Crystal record: BaRhSnGe2 (I4mm)

BaRhSnGe2 was derived from BaNiSnGe2 (I4mm) by replacing Ni by Rh.

The geometry is from r2SCAN (500 eV cutoff) under symmetry constraints. Values from the hybrid HSE06 follow a separate relaxation.

Computing times, on virtual CPUs of a shared AMD EPYC server
Method | k-points | One run
r2SCAN | 9×9×9 | 82 s on 1 CPU
r2SCAN+SOC | 9×9×9 | 3.1 min on 1 CPU
HSE06 | 7×7×7 | 98 s on 4 CPUs
PBEsol+DMFT (w2dynamics) | 10×10×10 | not given
One run is the wall time to compute the 5-atom cell from scratch, at fixed geometry with those k-points, plus any analysis of its bands, orbitals and charges, which differs between methods. DMFT's k-points and times are for primitive cells, which can have fewer atoms, and one run covers its bands and all the iterations of its loop.

The plasma energy is the unscreened one, from the bands' slopes on the Fermi surface, which was sampled on a fine grid of its own, and not on the k-mesh. It is not the plasmon's energy, which is shifted by transitions between bands. Among metals that have been measured, Drude fits to optical data mostly come within 10% of such values for simple and noble metals. They are up to about 40% lower for transition metals and their compounds, and lower still for strongly correlated ones. The mean over directions is a root mean square. The resistivity is only the part that phonons cause in a perfect, ordered crystal, by the Boltzmann equation with harmonic phonons and no thermal expansion. In tests, half of 74 compounds measured 1.1 to 2 times r2SCAN's value, or 1.2 to 2.1 times PBEsol's, in part from their defects. A quarter measured more, carbides often several times as much, and a few about a third less than was computed. The mean over directions is the inverse of the mean conductivity, and is near a polycrystal's value. HSE06 tends to make a metal's bands too wide and its moments too large, so a GGA is often nearer to measurement.

data_BaRhSnGe2
_symmetry_space_group_name_H-M 'I4mm'
_symmetry_Int_Tables_number 107
_cell_length_a 4.674
_cell_length_b 4.674
_cell_length_c 10.535
_cell_angle_alpha 90
_cell_angle_beta 90
_cell_angle_gamma 90
loop_
_atom_site_label
_atom_site_fract_x
_atom_site_fract_y
_atom_site_fract_z
Rh1 0 0 0.657
Ge1 0 0.5 0.2448
Sn1 0 0 0.4049
Ba1 0 0 0.0017

Property | r2SCAN | HSE06
Formation energy (eV/atom) | −0.588 | −0.624
Volume per atom (Å³) | 23.02 | 22.77
Resistivity from phonons at 300 K (mean over directions), in μΩ cm | 24.6 | n/a
Drude plasma energy (mean over directions), in eV | 4.06 | n/a

It has no band gap in r2SCAN. It has none in HSE06 either. Dynamical mean-field theory (PBEsol+DMFT in w2dynamics; U = 4.5 eV and J = 0.67 eV on Rh d) describes the paramagnet at 600 K. Such results depend on U and J. The paramagnet is a Fermi liquid. It has a mass enhancement of 1.0 and no large unscreened d moment.

At 0 K, r2SCAN finds no imaginary vibration in a supercell of 135 atoms.